Relaxed structures: Hf4Ti2CN5

One point defect at a time was put into Hf4Ti2CN5: N-on-C antisite; Hf vacancy (site 4 of 4). The perfect cell has 48 atoms. Its lattice was held, and the atoms relaxed.

Hf4Ti2CN5 (P3m1), relaxed in r2SCAN (our DFT code):
{"group": "P3m1", "cell": {"a": 3.162, "c": 15.36}, "sites": [["C", "1a", 0, 0, 0.2438], ["Hf", "1a", 0, 0, 0.5053], ["Hf", "1b", "1/3", "2/3", 0.3293], ["Hf", "1c", "2/3", "1/3", 0.1574], ["Hf", "1c", "2/3", "1/3", 0.6769], ["N", "1a", 0, 0, 0.7594], ["N", "1b", "1/3", "2/3", 0.0703], ["N", "1b", "1/3", "2/3", 0.591], ["N", "1c", "2/3", "1/3", 0.42], ["N", "1c", "2/3", "1/3", 0.9156], ["Ti", "1a", 0, 0, 0.9891], ["Ti", "1b", "1/3", "2/3", 0.8419]]}

Hf4Ti2CN5 (P3m1), relaxed in PBEsol (our DFT code):
{"group": "P3m1", "cell": {"a": 3.142, "c": 15.267}, "sites": [["C", "1a", 0, 0, 0.2435], ["Hf", "1a", 0, 0, 0.5053], ["Hf", "1b", "1/3", "2/3", 0.1569], ["Hf", "1b", "1/3", "2/3", 0.6772], ["Hf", "1c", "2/3", "1/3", 0.3296], ["N", "1a", 0, 0, 0.7607], ["N", "1b", "1/3", "2/3", 0.4196], ["N", "1b", "1/3", "2/3", 0.9156], ["N", "1c", "2/3", "1/3", 0.0695], ["N", "1c", "2/3", "1/3", 0.5912], ["Ti", "1a", 0, 0, 0.9894], ["Ti", "1c", "2/3", "1/3", 0.8415]]}

Hf4Ti2CN5 (P3m1), relaxed in SOGGA (VASP):
{"group": "P3m1", "cell": {"a": 3.132, "c": 15.21}, "sites": [["C", "1a", 0, 0, 0.2437], ["Hf", "1a", 0, 0, 0.5053], ["Hf", "1b", "1/3", "2/3", 0.33], ["Hf", "1c", "2/3", "1/3", 0.1569], ["Hf", "1c", "2/3", "1/3", 0.6769], ["N", "1a", 0, 0, 0.7603], ["N", "1b", "1/3", "2/3", 0.0698], ["N", "1b", "1/3", "2/3", 0.5912], ["N", "1c", "2/3", "1/3", 0.4197], ["N", "1c", "2/3", "1/3", 0.9156], ["Ti", "1a", 0, 0, 0.9895], ["Ti", "1b", "1/3", "2/3", 0.8412]]}

A neutral N-on-C antisite in Hf4Ti2CN5 (P3m1), 48-atom cell, relaxed in r2SCAN (our DFT code):
{"group": "P3m1", "cell": {"a": 6.323, "c": 15.36}, "sites": [["C", "3d", 0.0001, 0.5, 0.2437], ["Hf", "1a", 0, 0, 0.5051], ["Hf", "1b", "1/3", "2/3", 0.1573], ["Hf", "1b", "1/3", "2/3", 0.6765], ["Hf", "1c", "2/3", "1/3", 0.3294], ["Hf", "3d", 0.0007, 0.5003, 0.5047], ["Hf", "3d", 0.1676, 0.3352, 0.3295], ["Hf", "3d", 0.3334, 0.1667, 0.6768], ["Hf", "3d", 0.3352, 0.1676, 0.1574], ["N", "1a", 0, 0, 0.2434], ["N", "1a", 0, 0, 0.7595], ["N", "1b", "1/3", "2/3", 0.4183], ["N", "1b", "1/3", "2/3", 0.9161], ["N", "1c", "2/3", "1/3", 0.0717], ["N", "1c", "2/3", "1/3", 0.5908], ["N", "3d", 0.1658, 0.3317, 0.071], ["N", "3d", 0.1664, 0.3328, 0.5909], ["N", "3d", 0.3324, 0.1662, 0.4194], ["N", "3d", 0.3331, 0.1666, 0.9158], ["N", "3d", 0.5, 0.0001, 0.7594], ["Ti", "1a", 0, 0, 0.9894], ["Ti", "1c", "2/3", "1/3", 0.8422], ["Ti", "3d", 0.0001, 0.5, 0.9896], ["Ti", "3d", 0.1671, 0.3341, 0.8419]]}

A neutral N-on-C antisite in Hf4Ti2CN5 (P3m1), 48-atom cell, relaxed in PBEsol (our DFT code):
{"group": "P3m1", "cell": {"a": 6.284, "c": 15.267}, "sites": [["C", "3d", 0.3334, 0.1667, 0.2434], ["Hf", "1a", 0, 0, 0.3297], ["Hf", "1b", "1/3", "2/3", 0.5051], ["Hf", "1c", "2/3", "1/3", 0.1567], ["Hf", "1c", "2/3", "1/3", 0.6769], ["Hf", "3d", 0.166, 0.332, 0.1569], ["Hf", "3d", 0.1666, 0.3332, 0.6771], ["Hf", "3d", 0.3338, 0.1669, 0.5047], ["Hf", "3d", 0.5006, 0.0013, 0.3297], ["N", "1a", 0, 0, 0.0708], ["N", "1a", 0, 0, 0.591], ["N", "1b", "1/3", "2/3", 0.2431], ["N", "1b", "1/3", "2/3", 0.7607], ["N", "1c", "2/3", "1/3", 0.4181], ["N", "1c", "2/3", "1/3", 0.9161], ["N", "3d", 0.0003, 0.5002, 0.5911], ["N", "3d", 0.0013, 0.5006, 0.07], ["N", "3d", 0.1667, 0.3334, 0.9158], ["N", "3d", 0.1671, 0.3341, 0.4191], ["N", "3d", 0.3333, 0.1667, 0.7607], ["Ti", "1a", 0, 0, 0.8417], ["Ti", "1b", "1/3", "2/3", 0.9897], ["Ti", "3d", 0.3332, 0.1666, 0.9899], ["Ti", "3d", 0.5003, 0.0006, 0.8416]]}

A neutral N-on-C antisite in Hf4Ti2CN5 (P3m1), 48-atom cell, relaxed in SOGGA (VASP):
{"group": "P3m1", "cell": {"a": 6.265, "c": 15.21}, "sites": [["C", "3d", 0.0001, 0.5, 0.2436], ["Hf", "1a", 0, 0, 0.5051], ["Hf", "1b", "1/3", "2/3", 0.1568], ["Hf", "1b", "1/3", "2/3", 0.6766], ["Hf", "1c", "2/3", "1/3", 0.3302], ["Hf", "3d", 0.0005, 0.5003, 0.5047], ["Hf", "3d", 0.1672, 0.3344, 0.3301], ["Hf", "3d", 0.3334, 0.1667, 0.6768], ["Hf", "3d", 0.3345, 0.1672, 0.1571], ["N", "1a", 0, 0, 0.2433], ["N", "1a", 0, 0, 0.7603], ["N", "1b", "1/3", "2/3", 0.4182], ["N", "1b", "1/3", "2/3", 0.916], ["N", "1c", "2/3", "1/3", 0.0711], ["N", "1c", "2/3", "1/3", 0.5909], ["N", "3d", 0.166, 0.3321, 0.0704], ["N", "3d", 0.1665, 0.333, 0.591], ["N", "3d", 0.3326, 0.1663, 0.4192], ["N", "3d", 0.3333, 0.1666, 0.9157], ["N", "3d", 0.5, 0, 0.7603], ["Ti", "1a", 0, 0, 0.9898], ["Ti", "1c", "2/3", "1/3", 0.8413], ["Ti", "3d", 0.1669, 0.3339, 0.8412], ["Ti", "3d", 0.5001, 0.0002, 0.9901]]}

A neutral Hf vacancy (site 4 of 4) in Hf4Ti2CN5 (P3m1), 48-atom cell, relaxed in r2SCAN (our DFT code):
{"group": "P3m1", "cell": {"a": 6.323, "c": 15.36}, "sites": [["C", "1c", "2/3", "1/3", 0.2429], ["C", "3d", 0.1712, 0.3423, 0.2473], ["Hf", "1a", 0, 0, 0.6767], ["Hf", "1b", "1/3", "2/3", 0.3294], ["Hf", "1c", "2/3", "1/3", 0.5042], ["Hf", "3d", 0.0005, 0.5002, 0.1566], ["Hf", "3d", 0.0008, 0.5004, 0.6775], ["Hf", "3d", 0.1658, 0.3316, 0.5049], ["Hf", "3d", 0.3271, 0.1635, 0.3247], ["N", "1a", 0, 0, 0.4189], ["N", "1a", 0, 0, 0.9174], ["N", "1b", "1/3", "2/3", 0.0715], ["N", "1b", "1/3", "2/3", 0.5904], ["N", "1c", "2/3", "1/3", 0.7599], ["N", "3d", 0.0024, 0.5012, 0.9151], ["N", "3d", 0.1674, 0.3349, 0.7602], ["N", "3d", 0.3359, 0.1679, 0.5905], ["N", "3d", 0.3476, 0.1738, 0.0657], ["N", "3d", 0.5007, 0.0013, 0.4212], ["Ti", "1b", "1/3", "2/3", 0.8434], ["Ti", "1c", "2/3", "1/3", 0.9865], ["Ti", "3d", 0.1584, 0.3168, 0.9968], ["Ti", "3d", 0.3236, 0.1618, 0.8403]]}

A neutral Hf vacancy (site 4 of 4) in Hf4Ti2CN5 (P3m1), 48-atom cell, relaxed in PBEsol (our DFT code):
{"group": "P3m1", "cell": {"a": 6.284, "c": 15.267}, "sites": [["C", "1a", 0, 0, 0.2427], ["C", "3d", 0.5036, 0.0073, 0.2464], ["Hf", "1a", 0, 0, 0.5043], ["Hf", "1b", "1/3", "2/3", 0.6771], ["Hf", "1c", "2/3", "1/3", 0.3295], ["Hf", "3d", 0.0014, 0.5007, 0.5048], ["Hf", "3d", 0.1694, 0.3388, 0.3254], ["Hf", "3d", 0.3336, 0.1668, 0.1563], ["Hf", "3d", 0.3339, 0.1669, 0.6777], ["N", "1a", 0, 0, 0.7613], ["N", "1b", "1/3", "2/3", 0.4188], ["N", "1b", "1/3", "2/3", 0.9173], ["N", "1c", "2/3", "1/3", 0.0706], ["N", "1c", "2/3", "1/3", 0.5906], ["N", "3d", 0.1604, 0.3209, 0.0655], ["N", "3d", 0.1658, 0.3315, 0.5907], ["N", "3d", 0.3324, 0.1662, 0.4204], ["N", "3d", 0.3357, 0.1679, 0.9154], ["N", "3d", 0.5007, 0.0014, 0.7613], ["Ti", "1a", 0, 0, 0.9868], ["Ti", "1c", "2/3", "1/3", 0.8429], ["Ti", "3d", 0.0148, 0.5074, 0.9964], ["Ti", "3d", 0.1705, 0.3409, 0.8402]]}

A neutral Hf vacancy (site 4 of 4) in Hf4Ti2CN5 (P3m1), 48-atom cell, relaxed in SOGGA (VASP):
{"group": "P3m1", "cell": {"a": 6.265, "c": 15.21}, "sites": [["C", "1c", "2/3", "1/3", 0.243], ["C", "3d", 0.17, 0.34, 0.2464], ["Hf", "1a", 0, 0, 0.6769], ["Hf", "1b", "1/3", "2/3", 0.3297], ["Hf", "1c", "2/3", "1/3", 0.5044], ["Hf", "3d", 0.0003, 0.5001, 0.1565], ["Hf", "3d", 0.0004, 0.5002, 0.6773], ["Hf", "3d", 0.166, 0.332, 0.5049], ["Hf", "3d", 0.3281, 0.1641, 0.326], ["N", "1a", 0, 0, 0.4189], ["N", "1a", 0, 0, 0.9172], ["N", "1b", "1/3", "2/3", 0.0709], ["N", "1b", "1/3", "2/3", 0.5906], ["N", "1c", "2/3", "1/3", 0.7609], ["N", "3d", 0.0024, 0.5012, 0.9154], ["N", "3d", 0.1673, 0.3347, 0.7608], ["N", "3d", 0.335, 0.1675, 0.5906], ["N", "3d", 0.3456, 0.1728, 0.066], ["N", "3d", 0.5004, 0.0008, 0.4204], ["Ti", "1b", "1/3", "2/3", 0.8423], ["Ti", "1c", "2/3", "1/3", 0.9871], ["Ti", "3d", 0.1597, 0.3193, 0.9962], ["Ti", "3d", 0.3263, 0.1632, 0.84]]}
